Relaxed structures: Fe3Ni2

In Fe3Ni2, every Fe atom was replaced by Al, Cu, Ru or W. Each began in the structure of Fe3Ni2, and the atoms and the lattice relaxed within its symmetry.

Fe3Ni2 (P4/mmm), spin-polarized, relaxed in vdW-DF-cx (SIESTA):
{"group": "P4/mmm", "cell": {"a": 2.443, "c": 18.167}, "sites": [["Fe", "1b", 0, 0, 0.5], ["Fe", "1c", 0.5, 0.5, 0], ["Fe", "2g", 0, 0, 0.1062], ["Fe", "2g", 0, 0, 0.303], ["Ni", "2h", 0.5, 0.5, 0.2045], ["Ni", "2h", 0.5, 0.5, 0.4016]]}

Al3Ni2 (P4/mmm), relaxed in PBE (VASP):
{"group": "P4/mmm", "cell": {"a": 2.836, "c": 16.296}, "sites": [["Al", "1b", 0, 0, 0.5], ["Al", "1c", 0.5, 0.5, 0], ["Al", "2g", 0, 0, 0.133], ["Al", "2g", 0, 0, 0.3172], ["Ni", "2h", 0.5, 0.5, 0.2264], ["Ni", "2h", 0.5, 0.5, 0.4075]]}

Al3Ni2 (P4/mmm), relaxed in vdW-DF-cx (SIESTA):
{"group": "P4/mmm", "cell": {"a": 2.821, "c": 16.267}, "sites": [["Al", "1b", 0, 0, 0.5], ["Al", "1c", 0.5, 0.5, 0], ["Al", "2g", 0, 0, 0.1333], ["Al", "2g", 0, 0, 0.3175], ["Ni", "2h", 0.5, 0.5, 0.2269], ["Ni", "2h", 0.5, 0.5, 0.4076]]}

Cu3Ni2 (P4/mmm), relaxed in PBE (VASP):
{"group": "P4/mmm", "cell": {"a": 2.525, "c": 17.99}, "sites": [["Cu", "1b", 0, 0, 0.5], ["Cu", "1c", 0.5, 0.5, 0], ["Cu", "2g", 0, 0, 0.1029], ["Cu", "2g", 0, 0, 0.3012], ["Ni", "2h", 0.5, 0.5, 0.2017], ["Ni", "2h", 0.5, 0.5, 0.4006]]}

Cu3Ni2 (P4/mmm), relaxed in vdW-DF-cx (SIESTA):
{"group": "P4/mmm", "cell": {"a": 2.482, "c": 17.806}, "sites": [["Cu", "1b", 0, 0, 0.5], ["Cu", "1c", 0.5, 0.5, 0], ["Cu", "2g", 0, 0, 0.1026], ["Cu", "2g", 0, 0, 0.301], ["Ni", "2h", 0.5, 0.5, 0.2015], ["Ni", "2h", 0.5, 0.5, 0.4005]]}

Ru3Ni2 (P4/mmm), relaxed in vdW-DF-cx (SIESTA):
{"group": "P4/mmm", "cell": {"a": 2.61, "c": 18.124}, "sites": [["Ni", "2h", 0.5, 0.5, 0.2056], ["Ni", "2h", 0.5, 0.5, 0.4017], ["Ru", "1b", 0, 0, 0.5], ["Ru", "1c", 0.5, 0.5, 0], ["Ru", "2g", 0, 0, 0.1056], ["Ru", "2g", 0, 0, 0.3035]]}

W3Ni2 (P4/mmm), unstable to distortion according to a learned potential, relaxed in vdW-DF-cx (SIESTA):
{"group": "P4/mmm", "cell": {"a": 2.662, "c": 19.31}, "sites": [["Ni", "2h", 0.5, 0.5, 0.2122], ["Ni", "2h", 0.5, 0.5, 0.4045], ["W", "1b", 0, 0, 0.5], ["W", "1c", 0.5, 0.5, 0], ["W", "2g", 0, 0, 0.1176], ["W", "2g", 0, 0, 0.309]]}

Al3Ni2 (P4/mmm), held on the lattice of Fe3Ni2, relaxed in PBE (VASP):
{"group": "P4/mmm", "cell": {"a": 2.498, "c": 18.288}, "sites": [["Al", "1b", 0, 0, 0.5], ["Al", "1c", 0.5, 0.5, 0], ["Al", "2g", 0, 0, 0.1173], ["Al", "2g", 0, 0, 0.3078], ["Ni", "2h", 0.5, 0.5, 0.2116], ["Ni", "2h", 0.5, 0.5, 0.4041]]}

Al3Ni2 (P4/mmm), held on the lattice of Fe3Ni2, relaxed in vdW-DF-cx (SIESTA):
{"group": "P4/mmm", "cell": {"a": 2.444, "c": 18.167}, "sites": [["Al", "1b", 0, 0, 0.5], ["Al", "1c", 0.5, 0.5, 0], ["Al", "2g", 0, 0, 0.116], ["Al", "2g", 0, 0, 0.3071], ["Ni", "2h", 0.5, 0.5, 0.2106], ["Ni", "2h", 0.5, 0.5, 0.4037]]}
